Relaxed structures: MoPt2Si3

In MoPt2Si3, one Si atom in 12 (next to 1 Mo, 5 Pt and 2 Si) was replaced by Al, Ga or Sb. All runs used one cell of 24 atoms, in which the atoms and the lattice relaxed.

Al substituting for Si (next to 1 Mo, 5 Pt and 2 Si) in MoPt2Si3 (Pmc21), 1 in 12, relaxed in PBEsol:
24
Lattice="-3.4867 -0.0005 -5.4729 3.4867 -0.0005 -5.4729 0 -9.1771 -0.0009" pbc="T T T"
Mo 0 -3.611 -10.932
Al 0 -8.09 -9.09
Mo 0 -5.52 -8.205
Pt 0 -2.621 -8.208
Si -1.737 -7.146 -7.233
Si 1.737 -7.146 -7.233
Si -1.743 -4.002 -7.249
Si 1.743 -4.002 -7.249
Si 0 -1.15 -6.354
Pt -1.714 -8.877 -5.454
Pt 1.714 -8.877 -5.454
Pt 0 -6.524 -5.489
Mo 0 -3.628 -5.462
Si -1.757 -5.188 -4.526
Si 1.757 -5.188 -4.526
Si -1.734 -2.025 -4.459
Si 1.734 -2.025 -4.459
Si 0 -8.003 -3.621
Mo 0 -5.541 -2.75
Pt 0 -2.665 -2.733
Pt -1.648 -0.321 -2.693
Pt 1.648 -0.321 -2.693
Si 0 -1.145 -0.837
Pt 0 -6.52 -0.047

Ga substituting for Si (next to 1 Mo, 5 Pt and 2 Si) in MoPt2Si3 (Pmc21), 1 in 12, relaxed in PBEsol:
24
Lattice="-3.4843 0.0024 -5.4754 3.4843 0.0024 -5.4754 0 -9.1854 0.0039" pbc="T T T"
Mo 0 -3.606 -10.937
Ga 0 -8.062 -9.081
Mo 0 -5.52 -8.204
Pt 0 -2.623 -8.211
Si -1.741 -4.003 -7.253
Si 1.741 -4.003 -7.253
Si -1.741 -7.152 -7.222
Si 1.741 -7.152 -7.222
Si 0 -1.147 -6.358
Pt -1.709 -8.89 -5.452
Pt 1.709 -8.89 -5.452
Pt 0 -6.529 -5.487
Mo 0 -3.627 -5.467
Si -1.752 -5.181 -4.524
Si 1.752 -5.181 -4.524
Si -1.734 -2.024 -4.463
Si 1.734 -2.024 -4.463
Si 0 -8.016 -3.617
Mo 0 -5.551 -2.748
Pt 0 -2.671 -2.735
Pt -1.646 -0.332 -2.689
Pt 1.646 -0.332 -2.689
Si 0 -1.143 -0.847
Pt 0 -6.51 -0.053

Sb substituting for Si (next to 1 Mo, 5 Pt and 2 Si) in MoPt2Si3 (Pmc21), 1 in 12, relaxed in PBEsol:
24
Lattice="-3.5102 0.0137 -5.5212 3.5102 0.0137 -5.5212 0 -9.241 0.0227" pbc="T T T"
Sb 0 -8.146 -9.145
Mo 0 -5.551 -8.261
Pt 0 -2.629 -8.283
Si -1.752 -4.004 -7.327
Si 1.752 -4.004 -7.327
Si -1.796 -7.129 -7.191
Si 1.796 -7.129 -7.191
Si 0 -1.197 -6.406
Pt -1.666 -8.939 -5.509
Pt 1.666 -8.939 -5.509
Pt 0 -6.552 -5.515
Mo 0 -3.633 -5.534
Si -1.751 -5.149 -4.542
Si 1.751 -5.149 -4.542
Si -1.736 -2.058 -4.501
Si 1.736 -2.058 -4.501
Si 0 -8.033 -3.623
Mo 0 -5.585 -2.761
Pt 0 -2.704 -2.764
Pt -1.583 -0.381 -2.713
Pt 1.583 -0.381 -2.713
Si 0 -1.16 -0.852
Pt 0 -6.485 -0.038
Mo 0 -3.607 0.001
